Relaxed structures: HfZrGe2As2

In HfZrGe2As2, every Ge atom was replaced by Si or Sn. Each began in the structure of HfZrGe2As2, and the atoms and the lattice relaxed within its symmetry.

HfZrGe2As2 (P4mm), relaxed in PBEsol (our DFT code):
{"group": "P4mm", "cell": {"a": 3.641, "c": 8.235}, "sites": [["As", "1a", 0, 0, 0.3436], ["As", "1b", 0.5, 0.5, 0.1139], ["Ge", "2c", 0, 0.5, 0.7315], ["Hf", "1a", 0, 0, 0.9997], ["Zr", "1b", 0.5, 0.5, 0.4617]]}

HfZrGe2As2 (P4mm), relaxed in vdW-DF-cx (VASP):
{"group": "P4mm", "cell": {"a": 3.671, "c": 8.252}, "sites": [["As", "1a", 0, 0, 0.3457], ["As", "1b", 0.5, 0.5, 0.1116], ["Ge", "2c", 0, 0.5, 0.7315], ["Hf", "1a", 0, 0, 0.0009], ["Zr", "1b", 0.5, 0.5, 0.4606]]}

HfZrGe2As2 (P4mm), relaxed in optPBE-vdW (VASP):
{"group": "P4mm", "cell": {"a": 3.716, "c": 8.357}, "sites": [["As", "1a", 0, 0, 0.3474], ["As", "1b", 0.5, 0.5, 0.1098], ["Ge", "2c", 0, 0.5, 0.7315], ["Hf", "1a", 0, 0, 0.0007], ["Zr", "1b", 0.5, 0.5, 0.4608]]}

HfZrGe2As2 (P4mm), relaxed in LAK (VASP):
{"group": "P4mm", "cell": {"a": 3.705, "c": 8.416}, "sites": [["As", "1a", 0, 0, 0.3447], ["As", "1b", 0.5, 0.5, 0.1118], ["Ge", "2c", 0, 0.5, 0.7318], ["Hf", "1a", 0, 0, 0.0012], ["Zr", "1b", 0.5, 0.5, 0.4605]]}

HfZrGe2As2 (P4mm), relaxed in HSE12s (our DFT code):
{"group": "P4mm", "cell": {"a": 3.657, "c": 8.307}, "sites": [["As", "1a", 0, 0, 0.345], ["As", "1b", 0.5, 0.5, 0.1136], ["Ge", "2c", 0, 0.5, 0.731], ["Hf", "1a", 0, 0, 0.001], ["Zr", "1b", 0.5, 0.5, 0.4602]]}

HfZrGe2As2 (P4mm), relaxed in optB88-vdW (CP2K):
{"group": "P4mm", "cell": {"a": 3.73, "c": 8.344}, "sites": [["As", "1a", 0, 0, 0.349], ["As", "1b", 0.5, 0.5, 0.1079], ["Ge", "2c", 0, 0.5, 0.7314], ["Hf", "1a", 0, 0, 0.003], ["Zr", "1b", 0.5, 0.5, 0.4592]]}

HfZrSi2As2 (P4mm), relaxed in PBEsol (our DFT code):
{"group": "P4mm", "cell": {"a": 3.569, "c": 8.212}, "sites": [["As", "1a", 0, 0, 0.3411], ["As", "1b", 0.5, 0.5, 0.1162], ["Hf", "1a", 0, 0, 0.9938], ["Si", "2c", 0, 0.5, 0.7318], ["Zr", "1b", 0.5, 0.5, 0.467]]}

HfZrSi2As2 (P4mm), relaxed in vdW-DF-cx (VASP):
{"group": "P4mm", "cell": {"a": 3.586, "c": 8.238}, "sites": [["As", "1a", 0, 0, 0.3417], ["As", "1b", 0.5, 0.5, 0.1155], ["Hf", "1a", 0, 0, 0.9938], ["Si", "2c", 0, 0.5, 0.7319], ["Zr", "1b", 0.5, 0.5, 0.4672]]}

HfZrSi2As2 (P4mm), relaxed in optPBE-vdW (VASP):
{"group": "P4mm", "cell": {"a": 3.633, "c": 8.338}, "sites": [["As", "1a", 0, 0, 0.3434], ["As", "1b", 0.5, 0.5, 0.1138], ["Hf", "1a", 0, 0, 0.9933], ["Si", "2c", 0, 0.5, 0.7318], ["Zr", "1b", 0.5, 0.5, 0.4676]]}

HfZrSi2As2 (P4mm), relaxed in LAK (VASP):
{"group": "P4mm", "cell": {"a": 3.611, "c": 8.385}, "sites": [["As", "1a", 0, 0, 0.3397], ["As", "1b", 0.5, 0.5, 0.1161], ["Hf", "1a", 0, 0, 0.9931], ["Si", "2c", 0, 0.5, 0.7326], ["Zr", "1b", 0.5, 0.5, 0.4678]]}

HfZrSi2As2 (P4mm), relaxed in HSE06 (our DFT code):
{"group": "P4mm", "cell": {"a": 3.591, "c": 8.262}, "sites": [["As", "1a", 0, 0, 0.3448], ["As", "1b", 0.5, 0.5, 0.1137], ["Hf", "1a", 0, 0, 0.9952], ["Si", "2c", 0, 0.5, 0.7312], ["Zr", "1b", 0.5, 0.5, 0.4657]]}

HfZrSi2As2 (P4mm), relaxed in HSE12s (our DFT code):
{"group": "P4mm", "cell": {"a": 3.589, "c": 8.267}, "sites": [["As", "1a", 0, 0, 0.3449], ["As", "1b", 0.5, 0.5, 0.1137], ["Hf", "1a", 0, 0, 0.9953], ["Si", "2c", 0, 0.5, 0.7312], ["Zr", "1b", 0.5, 0.5, 0.4655]]}

HfZrSi2As2 (P4mm), relaxed in optB88-vdW (CP2K):
{"group": "P4mm", "cell": {"a": 3.63, "c": 8.321}, "sites": [["As", "1a", 0, 0, 0.3439], ["As", "1b", 0.5, 0.5, 0.1131], ["Hf", "1a", 0, 0, 0.9933], ["Si", "2c", 0, 0.5, 0.7319], ["Zr", "1b", 0.5, 0.5, 0.4677]]}

HfZrSn2As2 (P4mm), relaxed in PBEsol (our DFT code):
{"group": "P4mm", "cell": {"a": 3.883, "c": 8.352}, "sites": [["As", "1a", 0, 0, 0.3512], ["As", "1b", 0.5, 0.5, 0.1064], ["Hf", "1a", 0, 0, 0.0204], ["Sn", "2c", 0, 0.5, 0.7308], ["Zr", "1b", 0.5, 0.5, 0.4422]]}

HfZrSn2As2 (P4mm), relaxed in vdW-DF-cx (VASP):
{"group": "P4mm", "cell": {"a": 3.9, "c": 8.367}, "sites": [["As", "1a", 0, 0, 0.3518], ["As", "1b", 0.5, 0.5, 0.1055], ["Hf", "1a", 0, 0, 0.0206], ["Sn", "2c", 0, 0.5, 0.7309], ["Zr", "1b", 0.5, 0.5, 0.4422]]}

HfZrSn2As2 (P4mm), relaxed in optPBE-vdW (VASP):
{"group": "P4mm", "cell": {"a": 3.955, "c": 8.499}, "sites": [["As", "1a", 0, 0, 0.3514], ["As", "1b", 0.5, 0.5, 0.1058], ["Hf", "1a", 0, 0, 0.0217], ["Sn", "2c", 0, 0.5, 0.7309], ["Zr", "1b", 0.5, 0.5, 0.4412]]}

HfZrSn2As2 (P4mm), relaxed in LAK (VASP):
{"group": "P4mm", "cell": {"a": 3.958, "c": 8.604}, "sites": [["As", "1a", 0, 0, 0.3473], ["As", "1b", 0.5, 0.5, 0.1082], ["Hf", "1a", 0, 0, 0.0231], ["Sn", "2c", 0, 0.5, 0.732], ["Zr", "1b", 0.5, 0.5, 0.4392]]}

HfZrSn2As2 (P4mm), relaxed in HSE06 (our DFT code):
{"group": "P4mm", "cell": {"a": 3.895, "c": 8.466}, "sites": [["As", "1a", 0, 0, 0.3508], ["As", "1b", 0.5, 0.5, 0.1074], ["Hf", "1a", 0, 0, 0.0218], ["Sn", "2c", 0, 0.5, 0.7304], ["Zr", "1b", 0.5, 0.5, 0.4409]]}

HfZrSn2As2 (P4mm), relaxed in HSE12s (our DFT code):
{"group": "P4mm", "cell": {"a": 3.895, "c": 8.47}, "sites": [["As", "1a", 0, 0, 0.3517], ["As", "1b", 0.5, 0.5, 0.1067], ["Hf", "1a", 0, 0, 0.0227], ["Sn", "2c", 0, 0.5, 0.7304], ["Zr", "1b", 0.5, 0.5, 0.44]]}

HfZrSn2As2 (P4mm), relaxed in optB88-vdW (CP2K):
{"group": "P4mm", "cell": {"a": 3.962, "c": 8.525}, "sites": [["As", "1a", 0, 0, 0.351], ["As", "1b", 0.5, 0.5, 0.1063], ["Hf", "1a", 0, 0, 0.024], ["Sn", "2c", 0, 0.5, 0.7307], ["Zr", "1b", 0.5, 0.5, 0.4392]]}

HfZrSi2As2 (P4mm), held on the lattice of HfZrGe2As2, relaxed in r2SCAN (our DFT code):
{"group": "P4mm", "cell": {"a": 3.673, "c": 8.316}, "sites": [["As", "1a", 0, 0, 0.3474], ["As", "1b", 0.5, 0.5, 0.1091], ["Hf", "1a", 0, 0, 0.9953], ["Si", "2c", 0, 0.5, 0.7322], ["Zr", "1b", 0.5, 0.5, 0.4658]]}

HfZrSi2As2 (P4mm), held on the lattice of HfZrGe2As2, relaxed in PBEsol (our DFT code):
{"group": "P4mm", "cell": {"a": 3.64, "c": 8.238}, "sites": [["As", "1a", 0, 0, 0.3443], ["As", "1b", 0.5, 0.5, 0.113], ["Hf", "1a", 0, 0, 0.9944], ["Si", "2c", 0, 0.5, 0.7318], ["Zr", "1b", 0.5, 0.5, 0.4665]]}

HfZrSi2As2 (P4mm), held on the lattice of HfZrGe2As2, relaxed in vdW-DF-cx (VASP):
{"group": "P4mm", "cell": {"a": 3.671, "c": 8.252}, "sites": [["As", "1a", 0, 0, 0.3458], ["As", "1b", 0.5, 0.5, 0.1112], ["Hf", "1a", 0, 0, 0.9947], ["Si", "2c", 0, 0.5, 0.7318], ["Zr", "1b", 0.5, 0.5, 0.4664]]}

HfZrSi2As2 (P4mm), held on the lattice of HfZrGe2As2, relaxed in optPBE-vdW (VASP):
{"group": "P4mm", "cell": {"a": 3.715, "c": 8.358}, "sites": [["As", "1a", 0, 0, 0.3481], ["As", "1b", 0.5, 0.5, 0.109], ["Hf", "1a", 0, 0, 0.9943], ["Si", "2c", 0, 0.5, 0.7318], ["Zr", "1b", 0.5, 0.5, 0.4669]]}

HfZrSi2As2 (P4mm), held on the lattice of HfZrGe2As2, relaxed in LAK (VASP):
{"group": "P4mm", "cell": {"a": 3.705, "c": 8.416}, "sites": [["As", "1a", 0, 0, 0.3443], ["As", "1b", 0.5, 0.5, 0.1112], ["Hf", "1a", 0, 0, 0.9938], ["Si", "2c", 0, 0.5, 0.7326], ["Zr", "1b", 0.5, 0.5, 0.4674]]}

HfZrSi2As2 (P4mm), held on the lattice of HfZrGe2As2, relaxed in HSE06 (our DFT code):
{"group": "P4mm", "cell": {"a": 3.658, "c": 8.301}, "sites": [["As", "1a", 0, 0, 0.3477], ["As", "1b", 0.5, 0.5, 0.1107], ["Hf", "1a", 0, 0, 0.9957], ["Si", "2c", 0, 0.5, 0.7312], ["Zr", "1b", 0.5, 0.5, 0.4653]]}

HfZrSi2As2 (P4mm), held on the lattice of HfZrGe2As2, relaxed in HSE12s (our DFT code):
{"group": "P4mm", "cell": {"a": 3.657, "c": 8.307}, "sites": [["As", "1a", 0, 0, 0.3477], ["As", "1b", 0.5, 0.5, 0.1108], ["Hf", "1a", 0, 0, 0.9959], ["Si", "2c", 0, 0.5, 0.7311], ["Zr", "1b", 0.5, 0.5, 0.4651]]}

HfZrSi2As2 (P4mm), held on the lattice of HfZrGe2As2, relaxed in optB88-vdW (CP2K):
{"group": "P4mm", "cell": {"a": 3.73, "c": 8.344}, "sites": [["As", "1a", 0, 0, 0.3498], ["As", "1b", 0.5, 0.5, 0.1069], ["Hf", "1a", 0, 0, 0.9949], ["Si", "2c", 0, 0.5, 0.7318], ["Zr", "1b", 0.5, 0.5, 0.4665]]}
